Relaxed structures: Sr3PbO

One point defect at a time was put into Sr3PbO: O vacancy; Pb vacancy. The perfect cell has 40 atoms. Its lattice was held, and the atoms relaxed.

A neutral O vacancy in Sr3PbO (Pm-3m), 40-atom cell, relaxed in PBEsol (Quantum ESPRESSO):
{"group": "Pm-3m", "cell": {"a": 10.23}, "sites": [["O", "1b", 0.5, 0.5, 0.5], ["O", "3c", 0, 0.5, 0.5], ["O", "3d", 0, 0, 0.5], ["Pb", "8g", 0.2502, 0.2502, 0.2502], ["Sr", "6e", 0, 0, 0.258], ["Sr", "6f", 0.2508, 0.5, 0.5], ["Sr", "12h", 0, 0.2517, 0.5]]}

A neutral Pb vacancy in Sr3PbO (Pm-3m), 40-atom cell, spin-polarized, relaxed in PBEsol (Quantum ESPRESSO):
{"group": "Pm-3m", "cell": {"a": 10.23}, "sites": [["O", "8g", 0.2501, 0.2501, 0.2501], ["Pb", "1b", 0.5, 0.5, 0.5], ["Pb", "3c", 0, 0.5, 0.5], ["Pb", "3d", 0, 0, 0.5], ["Sr", "12i", 0, 0.2529, 0.2529], ["Sr", "12j", 0.2508, 0.2508, 0.5]]}
